Relaxed structures: AlAs

In AlAs, a fraction x of the Al atoms was replaced by Ga. Every composition used one cell of 8 atoms with 4 of these sites, and the atoms and the lattice relaxed.

Al3GaAs4 (Pm-3m), relaxed in SCAN (VASP):
{"group": "Pm-3m", "cell": {"a": 5.273}, "sites": [["Al", "3d", 0, 0, 0.5], ["As", "1a", 0, 0, 0], ["As", "3c", 0, 0.5, 0.5], ["Ga", "1b", 0.5, 0.5, 0.5]]}

AlGaAs2 (P4/mmm), relaxed in LDA (GPAW):
{"group": "P4/mmm", "cell": {"a": 3.707, "c": 5.255}, "sites": [["Al", "1c", 0.5, 0.5, 0], ["As", "1a", 0, 0, 0], ["As", "1d", 0.5, 0.5, 0.5], ["Ga", "1b", 0, 0, 0.5]]}

AlGaAs2 (P4/mmm), relaxed in SCAN (VASP):
{"group": "P4/mmm", "cell": {"a": 3.74, "c": 5.286}, "sites": [["Al", "1c", 0.5, 0.5, 0], ["As", "1a", 0, 0, 0], ["As", "1d", 0.5, 0.5, 0.5], ["Ga", "1b", 0, 0, 0.5]]}

AlGa3As4 (Pm-3m), relaxed in SCAN (VASP):
{"group": "Pm-3m", "cell": {"a": 5.304}, "sites": [["Al", "1a", 0, 0, 0], ["As", "1b", 0.5, 0.5, 0.5], ["As", "3d", 0, 0, 0.5], ["Ga", "3c", 0, 0.5, 0.5]]}

GaAs (Fm-3m), relaxed in SCAN (VASP):
{"group": "Fm-3m", "cell": {"a": 5.318}, "sites": [["As", "4a", 0, 0, 0], ["Ga", "4b", 0, 0, 0.5]]}
